Fe5CoPtCu (P4/mmm)

This crystal was derived from Fe5CoPtNi (Pmmm; itself made from Fe3Pt by substitution) by replacing Ni by Cu.

How was it computed?
PBEsol: plane-wave DFT (VASP), gave the structure
SevenNet-0: machine-learned potential, relaxed for itself
r2SCAN: meta-GGA DFT (VASP), at the PBEsol geometry

Computing times, on virtual CPUs of a shared server
Method | k-points | One run
PBEsol (VASP) | 11×11×5 | 87 s on 8 CPUs
r2SCAN (VASP) | 11×11×5 | 7 min on 8 CPUs
SevenNet-0 | n/a | under 1 s on 1 CPU
One run is the wall time to compute the 8-atom cell from scratch, at fixed geometry with those k-points, plus any analysis of its bands, orbitals and charges, which differs between methods.

The density of states is a broadened average over interpolated bands, and can be 20% or more from the value at the Fermi level itself. The spins were started parallel, and another order may lie lower.

Where are the atoms?
The crystal is tetragonal (P4/mmm). Its primitive cell in extended XYZ format, in Å:
8
Lattice="0 0 3.5915 3.5915 0 0 0 7.2787 0" pbc="T T T"
Fe 1.796 5.556 0
Fe 0 3.639 0
Fe 0 5.556 1.796
Fe 1.796 1.723 0
Fe 0 1.723 1.796
Co 1.796 0 1.796
Cu 0 0 0
Pt 1.796 3.639 1.796

What is known of its stability?
At 0 K, SevenNet-0 finds it unstable, with imaginary vibration in a supercell of 32 atoms (down to 54i cm⁻¹). In PBEsol it is unstable against its elements.

What does the calculation predict?
Property | PBEsol | SevenNet-0 | r2SCAN
Formation energy (eV/atom) | 0.027 | −0.050 | n/a
Spin moment per atom (μB) | 1.86 | n/a | 2.04
Volume per atom (Å³) | 11.74 | 12.36 | n/a
Bulk modulus (GPa) | n/a | 177 | n/a
Density of states at E_F (states/eV per atom) | 0.88 | n/a | 0.60

It has no band gap in PBEsol, and the states at the Fermi level are mainly Fe d. The force field EAM has no result, as it relaxes the crystal to another structure.